Relaxed structures: W2OF8

Biaxial strain was applied to W2OF8 in the (001) plane. Positive strain is tensile. Indices refer to the conventional cell of the ordered crystal (C2/m). The atoms and the rest of the lattice relaxed, so that the only stress is the imposed one.

W2OF8 (C2/m), +1.2% biaxial strain in the (001) plane, relaxed in r2SCAN+rVV10 (our DFT code) (doubtful: two programs disagree under rVV10):
{"group": "C2/m", "cell": {"a": 5.949, "b": 8.793, "c": 6.505, "beta": 91.27}, "sites": [["F", "4i", 0.0921, 0.5, 0.8125], ["F", "4i", 0.193, 0, 0.5777], ["F", "8j", 0.092, 0.2066, 0.3003], ["O", "2a", 0, 0, 0], ["W", "4i", 0.11, 0, 0.2665]]}

W2OF8 (C2/m), +1.2% biaxial strain in the (001) plane, relaxed in rVV10 (our DFT code) (doubtful: two programs disagree under rVV10):
{"group": "C2/m", "cell": {"a": 5.965, "b": 8.915, "c": 6.586, "beta": 90.6}, "sites": [["F", "4i", 0.0835, 0.5, 0.8126], ["F", "4i", 0.1906, 0, 0.5776], ["F", "8j", 0.0961, 0.208, 0.2954], ["O", "2a", 0, 0, 0], ["W", "4i", 0.1145, 0, 0.2643]]}

W2OF8 (C2/m), +1.2% biaxial strain in the (001) plane, relaxed in LDA (SIESTA):
{"group": "C2/m", "cell": {"a": 5.619, "b": 8.517, "c": 6.433, "beta": 90.65}, "sites": [["F", "4i", 0.0622, 0, 0.1858], ["F", "4i", 0.1944, 0.5, 0.4238], ["F", "8j", 0.1009, 0.2852, 0.7025], ["O", "2b", 0, 0.5, 0], ["W", "4i", 0.1217, 0.5, 0.7363]]}

W2OF8 (C2/m), +2.4% biaxial strain in the (001) plane, relaxed in r2SCAN+rVV10 (our DFT code) (doubtful: two programs disagree under rVV10):
{"group": "C2/m", "cell": {"a": 6.02, "b": 8.897, "c": 6.491, "beta": 91.68}, "sites": [["F", "4i", 0.0957, 0.5, 0.81], ["F", "4i", 0.1907, 0, 0.5801], ["F", "8j", 0.0921, 0.2042, 0.301], ["O", "2a", 0, 0, 0], ["W", "4i", 0.1097, 0, 0.2673]]}

W2OF8 (C2/m), +2.4% biaxial strain in the (001) plane, relaxed in rVV10 (our DFT code) (doubtful: two programs disagree under rVV10):
{"group": "C2/m", "cell": {"a": 6.036, "b": 9.02, "c": 6.572, "beta": 90.98}, "sites": [["F", "4i", 0.0872, 0.5, 0.8106], ["F", "4i", 0.1883, 0, 0.5798], ["F", "8j", 0.0964, 0.2056, 0.2962], ["O", "2a", 0, 0, 0], ["W", "4i", 0.1143, 0, 0.265]]}

W2OF8 (C2/m), +2.4% biaxial strain in the (001) plane, relaxed in LDA (SIESTA):
{"group": "C2/m", "cell": {"a": 5.686, "b": 8.618, "c": 6.411, "beta": 90.22}, "sites": [["F", "4i", 0.0655, 0.5, 0.6879], ["F", "4i", 0.1917, 0, 0.921], ["F", "8j", 0.1018, 0.2124, 0.2018], ["O", "2c", 0, 0, 0.5], ["W", "4i", 0.1221, 0, 0.2354]]}

W2OF8 (C2/m), +3.6% biaxial strain in the (001) plane, relaxed in r2SCAN+rVV10 (our DFT code) (doubtful: two programs disagree under rVV10):
{"group": "C2/m", "cell": {"a": 6.091, "b": 9.001, "c": 6.478, "beta": 92.12}, "sites": [["F", "4i", 0.0992, 0, 0.3075], ["F", "4i", 0.1886, 0.5, 0.0824], ["F", "8j", 0.0923, 0.2982, 0.802], ["O", "2d", 0, 0.5, 0.5], ["W", "4i", 0.1094, 0.5, 0.7683]]}

W2OF8 (C2/m), +3.6% biaxial strain in the (001) plane, relaxed in rVV10 (our DFT code) (doubtful: two programs disagree under rVV10):
{"group": "C2/m", "cell": {"a": 6.107, "b": 9.126, "c": 6.56, "beta": 91.37}, "sites": [["F", "4i", 0.091, 0.5, 0.8087], ["F", "4i", 0.1861, 0, 0.5818], ["F", "8j", 0.0963, 0.2031, 0.297], ["O", "2a", 0, 0, 0], ["W", "4i", 0.1139, 0, 0.2658]]}

W2OF8 (C2/m), +3.6% biaxial strain in the (001) plane, relaxed in LDA (SIESTA):
{"group": "C2/m", "cell": {"a": 5.752, "b": 8.719, "c": 6.393, "beta": 90.24}, "sites": [["F", "4i", 0.0691, 0.5, 0.8098], ["F", "4i", 0.1893, 0, 0.5816], ["F", "8j", 0.1022, 0.2099, 0.2992], ["O", "2a", 0, 0, 0], ["W", "4i", 0.1222, 0, 0.2655]]}

W2OF8 (C2/m), +3.6% biaxial strain in the (001) plane, other dimensions held, relaxed in r2SCAN+rVV10 (our DFT code) (doubtful: two programs disagree under rVV10):
{"group": "C2/m", "cell": {"a": 6.09, "b": 9.001, "c": 6.522, "beta": 90.87}, "sites": [["F", "4i", 0.1013, 0, 0.3136], ["F", "4i", 0.1889, 0.5, 0.0761], ["F", "8j", 0.089, 0.2982, 0.7994], ["O", "2d", 0, 0.5, 0.5], ["W", "4i", 0.107, 0.5, 0.7657]]}

W2OF8 (C2/m), +3.6% biaxial strain in the (001) plane, other dimensions held, relaxed in rVV10 (our DFT code) (doubtful: two programs disagree under rVV10):
{"group": "C2/m", "cell": {"a": 6.106, "b": 9.126, "c": 6.603, "beta": 90.19}, "sites": [["F", "4i", 0.0929, 0, 0.3138], ["F", "4i", 0.1868, 0.5, 0.076], ["F", "8j", 0.0931, 0.2969, 0.7946], ["O", "2d", 0, 0.5, 0.5], ["W", "4i", 0.1114, 0.5, 0.7635]]}

W2OF8 (C2/m), +3.6% biaxial strain in the (001) plane, other dimensions held, relaxed in LDA (SIESTA):
{"group": "C2/m", "cell": {"a": 5.753, "b": 8.719, "c": 6.457, "beta": 91.13}, "sites": [["F", "4i", 0.0715, 0.5, 0.686], ["F", "4i", 0.1904, 0, 0.9256], ["F", "8j", 0.0974, 0.2099, 0.2036], ["O", "2c", 0, 0, 0.5], ["W", "4i", 0.1184, 0, 0.2373]]}
